Relaxed structures: K2MgBrClI2

In K2MgBrClI2, every K atom was replaced by Na or Cs. Each began in the structure of K2MgBrClI2, and the atoms and the lattice relaxed within its symmetry.

K2MgBrClI2 (Immm), relaxed in r2SCAN (our DFT code):
{"group": "Immm", "cell": {"a": 4.979, "b": 5.33, "c": 17.862}, "sites": [["Br", "2d", 0, 0.5, 0], ["Cl", "2b", 0, 0.5, 0.5], ["I", "4i", 0, 0, 0.1647], ["K", "4i", 0, 0, 0.3661], ["Mg", "2a", 0, 0, 0]]}

Na2MgBrClI2 (Immm), unstable to distortion according to a learned potential, relaxed in PBEsol (VASP):
{"group": "Immm", "cell": {"a": 4.811, "b": 5.205, "c": 16.765}, "sites": [["Br", "2d", 0, 0.5, 0], ["Cl", "2b", 0, 0.5, 0.5], ["I", "4i", 0, 0, 0.1729], ["Mg", "2a", 0, 0, 0], ["Na", "4i", 0, 0, 0.3631]]}

Na2MgBrClI2 (Immm), unstable to distortion according to a learned potential, relaxed in LDA (CP2K):
{"group": "Immm", "cell": {"a": 4.792, "b": 5.181, "c": 16.527}, "sites": [["Br", "2d", 0, 0.5, 0], ["Cl", "2b", 0, 0.5, 0.5], ["I", "4i", 0, 0, 0.1739], ["Mg", "2a", 0, 0, 0], ["Na", "4i", 0, 0, 0.365]]}

Cs2MgBrClI2 (Immm), relaxed in PBEsol (VASP):
{"group": "Immm", "cell": {"a": 5.177, "b": 5.482, "c": 18.463}, "sites": [["Br", "2d", 0, 0.5, 0], ["Cl", "2b", 0, 0.5, 0.5], ["Cs", "4i", 0, 0, 0.3658], ["I", "4i", 0, 0, 0.1563], ["Mg", "2a", 0, 0, 0]]}

Cs2MgBrClI2 (Immm), relaxed in LDA (our DFT code):
{"group": "Immm", "cell": {"a": 5.089, "b": 5.364, "c": 17.994}, "sites": [["Br", "2d", 0, 0.5, 0], ["Cl", "2b", 0, 0.5, 0.5], ["Cs", "4i", 0, 0, 0.3658], ["I", "4i", 0, 0, 0.1589], ["Mg", "2a", 0, 0, 0]]}

Cs2MgBrClI2 (Immm), relaxed in r2SCAN+D4 (our DFT code):
{"group": "Immm", "cell": {"a": 5.218, "b": 5.532, "c": 18.637}, "sites": [["Br", "2d", 0, 0.5, 0], ["Cl", "2b", 0, 0.5, 0.5], ["Cs", "4i", 0, 0, 0.3652], ["I", "4i", 0, 0, 0.1564], ["Mg", "2a", 0, 0, 0]]}
